Relaxed structures: RhAl

Hydrostatic pressure was applied to RhAl. The atoms and the lattice relaxed at each pressure.

RhAl (Pm-3m), at 2.5 GPa, relaxed in PBEsol (Quantum ESPRESSO):
{"group": "Pm-3m", "cell": {"a": 2.961}, "sites": [["Al", "1a", 0, 0, 0], ["Rh", "1b", 0.5, 0.5, 0.5]]}

RhAl (Pm-3m), at 2.5 GPa, relaxed in PBE (ABINIT):
{"group": "Pm-3m", "cell": {"a": 2.989}, "sites": [["Al", "1a", 0, 0, 0], ["Rh", "1b", 0.5, 0.5, 0.5]]}

RhAl (Pm-3m), at 5 GPa, relaxed in PBEsol (Quantum ESPRESSO):
{"group": "Pm-3m", "cell": {"a": 2.95}, "sites": [["Al", "1a", 0, 0, 0], ["Rh", "1b", 0.5, 0.5, 0.5]]}

RhAl (Pm-3m), at 5 GPa, relaxed in PBE (ABINIT):
{"group": "Pm-3m", "cell": {"a": 2.977}, "sites": [["Al", "1a", 0, 0, 0], ["Rh", "1b", 0.5, 0.5, 0.5]]}

RhAl (Pm-3m), at 7.5 GPa, relaxed in PBEsol (Quantum ESPRESSO):
{"group": "Pm-3m", "cell": {"a": 2.94}, "sites": [["Al", "1a", 0, 0, 0], ["Rh", "1b", 0.5, 0.5, 0.5]]}

RhAl (Pm-3m), at 7.5 GPa, relaxed in PBE (ABINIT):
{"group": "Pm-3m", "cell": {"a": 2.966}, "sites": [["Al", "1a", 0, 0, 0], ["Rh", "1b", 0.5, 0.5, 0.5]]}
